Relaxed structures: KTaO3

In KTaO3, every O atom was replaced by S or Se. Each began in the structure of KTaO3, and the atoms and the lattice relaxed within its symmetry.

KTaS3 (Pm-3m), unstable to distortion according to a learned potential, relaxed in r2SCAN (VASP):
{"group": "Pm-3m", "cell": {"a": 4.841}, "sites": [["K", "1b", 0.5, 0.5, 0.5], ["S", "3d", 0, 0, 0.5], ["Ta", "1a", 0, 0, 0]]}

KTaS3 (Pm-3m), unstable to distortion according to a learned potential, relaxed in LAK (VASP):
{"group": "Pm-3m", "cell": {"a": 4.874}, "sites": [["K", "1b", 0.5, 0.5, 0.5], ["S", "3d", 0, 0, 0.5], ["Ta", "1a", 0, 0, 0]]}

KTaS3 (Pm-3m), unstable to distortion according to a learned potential, relaxed in PBE (CP2K):
{"group": "Pm-3m", "cell": {"a": 4.849}, "sites": [["K", "1b", 0.5, 0.5, 0.5], ["S", "3d", 0, 0, 0.5], ["Ta", "1a", 0, 0, 0]]}

KTaSe3 (Pm-3m), unstable to distortion according to a learned potential, relaxed in r2SCAN (VASP):
{"group": "Pm-3m", "cell": {"a": 5.084}, "sites": [["K", "1b", 0.5, 0.5, 0.5], ["Se", "3d", 0, 0, 0.5], ["Ta", "1a", 0, 0, 0]]}

KTaSe3 (Pm-3m), unstable to distortion according to a learned potential, relaxed in LAK (VASP):
{"group": "Pm-3m", "cell": {"a": 5.133}, "sites": [["K", "1b", 0.5, 0.5, 0.5], ["Se", "3d", 0, 0, 0.5], ["Ta", "1a", 0, 0, 0]]}
